Relaxed structures: CeCu2Si2

Hydrostatic pressure was applied to CeCu2Si2. The atoms and the lattice relaxed at each pressure.

CeCu2Si2 (I4/mmm), relaxed in PBEsol+D3(BJ) (GPAW):
{"group": "I4/mmm", "cell": {"a": 3.983, "c": 9.641}, "sites": [["Ce", "2a", 0, 0, 0], ["Cu", "4d", 0, 0.5, 0.25], ["Si", "4e", 0, 0, 0.3794]]}

CeCu2Si2 (I4/mmm), relaxed in SCAN (VASP):
{"group": "I4/mmm", "cell": {"a": 4.047, "c": 9.649}, "sites": [["Ce", "2a", 0, 0, 0], ["Cu", "4d", 0, 0.5, 0.25], ["Si", "4e", 0, 0, 0.3779]]}

CeCu2Si2 (I4/mmm), at 4 GPa, relaxed in r2SCAN (VASP):
{"group": "I4/mmm", "cell": {"a": 4.025, "c": 9.656}, "sites": [["Ce", "2a", 0, 0, 0], ["Cu", "4d", 0, 0.5, 0.25], ["Si", "4e", 0, 0, 0.3791]]}

CeCu2Si2 (I4/mmm), at 4 GPa, relaxed in PBEsol (VASP):
{"group": "I4/mmm", "cell": {"a": 3.993, "c": 9.622}, "sites": [["Ce", "2a", 0, 0, 0], ["Cu", "4d", 0, 0.5, 0.25], ["Si", "4e", 0, 0, 0.3791]]}

CeCu2Si2 (I4/mmm), at 8 GPa, relaxed in r2SCAN (VASP):
{"group": "I4/mmm", "cell": {"a": 3.988, "c": 9.576}, "sites": [["Ce", "2a", 0, 0, 0], ["Cu", "4d", 0, 0.5, 0.25], ["Si", "4e", 0, 0, 0.3791]]}

CeCu2Si2 (I4/mmm), at 8 GPa, relaxed in PBEsol (VASP):
{"group": "I4/mmm", "cell": {"a": 3.957, "c": 9.546}, "sites": [["Ce", "2a", 0, 0, 0], ["Cu", "4d", 0, 0.5, 0.25], ["Si", "4e", 0, 0, 0.3792]]}

CeCu2Si2 (I4/mmm), at 12 GPa, relaxed in r2SCAN (VASP):
{"group": "I4/mmm", "cell": {"a": 3.955, "c": 9.505}, "sites": [["Ce", "2a", 0, 0, 0], ["Cu", "4d", 0, 0.5, 0.25], ["Si", "4e", 0, 0, 0.3792]]}

CeCu2Si2 (I4/mmm), at 12 GPa, relaxed in PBEsol (VASP):
{"group": "I4/mmm", "cell": {"a": 3.925, "c": 9.48}, "sites": [["Ce", "2a", 0, 0, 0], ["Cu", "4d", 0, 0.5, 0.25], ["Si", "4e", 0, 0, 0.3794]]}

CeCu2Si2 (I4/mmm), at 12 GPa, relaxed in PBEsol+D3(BJ) (GPAW):
{"group": "I4/mmm", "cell": {"a": 3.883, "c": 9.434}, "sites": [["Ce", "2a", 0, 0, 0], ["Cu", "4d", 0, 0.5, 0.25], ["Si", "4e", 0, 0, 0.3799]]}

CeCu2Si2 (I4/mmm), at 12 GPa, relaxed in SCAN (VASP):
{"group": "I4/mmm", "cell": {"a": 3.938, "c": 9.427}, "sites": [["Ce", "2a", 0, 0, 0], ["Cu", "4d", 0, 0.5, 0.25], ["Si", "4e", 0, 0, 0.3784]]}
